Relaxed structures: CaCl2

In CaCl2, every Ca atom was replaced by Mg, Cd or Pb. Each began in the structure of CaCl2, and the atoms and the lattice relaxed within its symmetry.

CaCl2 (P42/mnm), relaxed in PBE (CP2K):
{"group": "P4_2/mnm", "cell": {"a": 6.45, "c": 4.25}, "sites": [["Ca", "2a", 0, 0, 0], ["Cl", "4f", 0.1952, 0.8048, 0.5]]}

MgCl2 (P42/mnm), relaxed in r2SCAN (VASP):
{"group": "P4_2/mnm", "cell": {"a": 5.929, "c": 3.703}, "sites": [["Cl", "4f", 0.1972, 0.8028, 0.5], ["Mg", "2a", 0, 0, 0]]}

MgCl2 (P42/mnm), relaxed in WC (GPAW):
{"group": "P4_2/mnm", "cell": {"a": 5.919, "c": 3.708}, "sites": [["Cl", "4f", 0.197, 0.803, 0.5], ["Mg", "2a", 0, 0, 0]]}

MgCl2 (P42/mnm), relaxed in PBE (CP2K):
{"group": "P4_2/mnm", "cell": {"a": 6.038, "c": 3.82}, "sites": [["Cl", "4f", 0.1954, 0.8046, 0.5], ["Mg", "2a", 0, 0, 0]]}

CdCl2 (P42/mnm), relaxed in WC (GPAW):
{"group": "P4_2/mnm", "cell": {"a": 6.19, "c": 3.891}, "sites": [["Cd", "2a", 0, 0, 0], ["Cl", "4f", 0.1956, 0.8044, 0.5]]}

CdCl2 (P42/mnm), relaxed in PBE (CP2K):
{"group": "P4_2/mnm", "cell": {"a": 6.368, "c": 4.0}, "sites": [["Cd", "2a", 0, 0, 0], ["Cl", "4f", 0.193, 0.807, 0.5]]}

PbCl2 (P42/mnm), relaxed in WC (GPAW):
{"group": "P4_2/mnm", "cell": {"a": 6.705, "c": 4.367}, "sites": [["Cl", "4f", 0.1976, 0.8024, 0.5], ["Pb", "2a", 0, 0, 0]]}

PbCl2 (P42/mnm), relaxed in PBE (CP2K):
{"group": "P4_2/mnm", "cell": {"a": 6.797, "c": 4.504}, "sites": [["Cl", "4f", 0.1956, 0.8044, 0.5], ["Pb", "2a", 0, 0, 0]]}

PbCl2 (P42/mnm), held on the lattice of CaCl2, relaxed in r2SCAN (VASP):
{"group": "P4_2/mnm", "cell": {"a": 6.406, "c": 4.17}, "sites": [["Cl", "4f", 0.2008, 0.7992, 0.5], ["Pb", "2a", 0, 0, 0]]}

PbCl2 (P42/mnm), held on the lattice of CaCl2, relaxed in WC (GPAW):
{"group": "P4_2/mnm", "cell": {"a": 6.353, "c": 4.145}, "sites": [["Cl", "4f", 0.2005, 0.7995, 0.5], ["Pb", "2a", 0, 0, 0]]}

PbCl2 (P42/mnm), held on the lattice of CaCl2, relaxed in PBE (CP2K):
{"group": "P4_2/mnm", "cell": {"a": 6.45, "c": 4.25}, "sites": [["Cl", "4f", 0.1991, 0.8009, 0.5], ["Pb", "2a", 0, 0, 0]]}
